Computed properties of MgTiCu2Ga2 (P-3m1)

This crystal was built from MgScCu2Ga2 (P-3m1) by replacing Sc by Ti.

How was it computed?
r2SCAN: meta-GGA DFT (our DFT code), gave the structure
PBEsol: plane-wave DFT (our DFT code), relaxed for itself

Computing times, on virtual CPUs of a shared AMD EPYC server
Method | k-points | One run
r2SCAN (our DFT code) | 10×10×6 | 53 s on 1 CPU
PBEsol (our DFT code) | 10×10×6 | 23 s on 1 CPU
r2SCAN+D3(BJ)-ATM+SOC (our DFT code) | 10×10×6 | 1.8 min on 1 CPU
HSE06 (our DFT code) | 8×8×5 | 32 s on 4 CPUs
RPA@r2SCAN (VASP) | n/a | not given
PBEsol+DMFT (w2dynamics) | 12×12×8 | not given
One run is the wall time to compute the 6-atom cell from scratch, at fixed geometry with those k-points, plus any analysis of its bands, orbitals and charges, which differs between methods. The RPA's time for a cell covers about twenty starts of its program, on the primitive cell and several k-meshes, which count as one run. DMFT's k-points and times are for primitive cells, which can have fewer atoms, and one run covers its bands and all the iterations of its loop.

The plasma energy is the unscreened one, from the bands' slopes on the Fermi surface, which was sampled on a fine grid of its own, and not on the k-mesh. It is not the plasmon's energy, which is shifted by transitions between bands. Among metals that have been measured, Drude fits to optical data mostly come within 10% of such values for simple and noble metals. They are up to about 40% lower for transition metals and their compounds, and lower still for strongly correlated ones. The mean over directions is a root mean square. The resistivity is only the part that phonons cause in a perfect, ordered crystal, by the Boltzmann equation with harmonic phonons and no thermal expansion. In tests, half of 74 compounds measured 1.1 to 2 times r2SCAN's value, or 1.2 to 2.1 times PBEsol's, in part from their defects. A quarter measured more, carbides often several times as much, and a few about a third less than was computed. The mean over directions is the inverse of the mean conductivity, and is near a polycrystal's value.

Where are the atoms?
data_MgTiCu2Ga2
_symmetry_space_group_name_H-M 'P-3m1'
_symmetry_Int_Tables_number 164
_cell_length_a 4.181
_cell_length_b 4.181
_cell_length_c 5.989
_cell_angle_alpha 90
_cell_angle_beta 90
_cell_angle_gamma 120
loop_
_atom_site_label
_atom_site_fract_x
_atom_site_fract_y
_atom_site_fract_z
Mg1 0 0 0.5
Ti1 0 0 0
Cu1 0.3333 0.6667 0.2228
Ga1 0.6667 0.3333 0.2215

What does the calculation predict?
Property | r2SCAN | PBEsol
Formation energy (eV/atom) | −0.322 | −0.321
Volume per atom (Å³) | 15.11 | 14.86
Resistivity from phonons at 300 K (mean over directions), in μΩ cm | 13.9 | 13.2
Drude plasma energy (mean over directions), in eV | 4.74 | 4.66

It has no band gap in r2SCAN. It has none in HSE06 either. MS-PBEl in the program VASP has no result, as its relaxation didn't settle in 14 steps. Dynamical mean-field theory (PBEsol+DMFT in w2dynamics; U = 3.7 eV and J = 0.57 eV on Ti d) describes the paramagnet at 600 K. Such results depend on U and J. The paramagnet is a Fermi liquid. It has a mass enhancement of 1.1 and no large unscreened d moment.

What is known of its stability?
At 0 K, r2SCAN finds no imaginary vibration in a supercell of 192 atoms. The RPA's numerical error is about 5 meV per atom in a crystal with a clear gap and 15 in one without, or at times three times that, so it doesn't resolve smaller differences. In RPA@r2SCAN (VASP), at the r2SCAN geometry, this crystal's formation energy from the elements is −0.304 eV/atom.